Relaxed structures: MoRu2Al

In MoRu2Al, one Al atom in 8 was replaced by Si, Ga or In. All runs used one cell of 32 atoms, in which the atoms and the lattice relaxed.

MoRu2Al (Fm-3m), relaxed in r2SCAN (VASP):
{"group": "Fm-3m", "cell": {"a": 6.084}, "sites": [["Al", "4a", 0, 0, 0], ["Mo", "4b", 0, 0, 0.5], ["Ru", "8c", 0.25, 0.25, 0.25]]}

Si substituting for Al in MoRu2Al (Fm-3m), 1 in 8, relaxed in r2SCAN (VASP):
{"group": "Fm-3m", "cell": {"a": 12.158}, "sites": [["Al", "4b", 0, 0, 0.5], ["Al", "24d", 0, 0.25, 0.25], ["Mo", "8c", 0.25, 0.25, 0.25], ["Mo", "24e", 0, 0, 0.2559], ["Ru", "32f", 0.1214, 0.1214, 0.1214], ["Ru", "32f", 0.1265, 0.1265, 0.3735], ["Si", "4a", 0, 0, 0]]}

Si substituting for Al in MoRu2Al (Fm-3m), 1 in 8, relaxed in PBE (Quantum ESPRESSO):
{"group": "Fm-3m", "cell": {"a": 12.215}, "sites": [["Al", "4b", 0, 0, 0.5], ["Al", "24d", 0, 0.25, 0.25], ["Mo", "8c", 0.25, 0.25, 0.25], ["Mo", "24e", 0, 0, 0.2561], ["Ru", "32f", 0.1214, 0.1214, 0.1214], ["Ru", "32f", 0.1265, 0.1265, 0.3735], ["Si", "4a", 0, 0, 0]]}

Ga substituting for Al in MoRu2Al (Fm-3m), 1 in 8, relaxed in r2SCAN (VASP):
{"group": "Fm-3m", "cell": {"a": 12.171}, "sites": [["Al", "4b", 0, 0, 0.5], ["Al", "24d", 0, 0.25, 0.25], ["Ga", "4a", 0, 0, 0], ["Mo", "8c", 0.25, 0.25, 0.25], ["Mo", "24e", 0, 0, 0.2511], ["Ru", "32f", 0.125, 0.125, 0.375], ["Ru", "32f", 0.1252, 0.1252, 0.1252]]}

Ga substituting for Al in MoRu2Al (Fm-3m), 1 in 8, relaxed in PBE (Quantum ESPRESSO):
{"group": "Fm-3m", "cell": {"a": 12.229}, "sites": [["Al", "4b", 0, 0, 0.5], ["Al", "24d", 0, 0.25, 0.25], ["Ga", "4a", 0, 0, 0], ["Mo", "8c", 0.25, 0.25, 0.25], ["Mo", "24e", 0, 0, 0.2513], ["Ru", "32f", 0.125, 0.125, 0.375], ["Ru", "32f", 0.1252, 0.1252, 0.1252]]}

In substituting for Al in MoRu2Al (Fm-3m), 1 in 8, relaxed in r2SCAN (VASP):
{"group": "Fm-3m", "cell": {"a": 12.224}, "sites": [["Al", "4b", 0, 0, 0.5], ["Al", "24d", 0, 0.25, 0.25], ["In", "4a", 0, 0, 0], ["Mo", "8c", 0.25, 0.25, 0.25], ["Mo", "24e", 0, 0, 0.2531], ["Ru", "32f", 0.1243, 0.1243, 0.3757], ["Ru", "32f", 0.1282, 0.1282, 0.1282]]}

In substituting for Al in MoRu2Al (Fm-3m), 1 in 8, relaxed in PBE (Quantum ESPRESSO):
{"group": "Fm-3m", "cell": {"a": 12.281}, "sites": [["Al", "4b", 0, 0, 0.5], ["Al", "24d", 0, 0.25, 0.25], ["In", "4a", 0, 0, 0], ["Mo", "8c", 0.25, 0.25, 0.25], ["Mo", "24e", 0, 0, 0.2533], ["Ru", "32f", 0.1243, 0.1243, 0.3757], ["Ru", "32f", 0.1282, 0.1282, 0.1282]]}
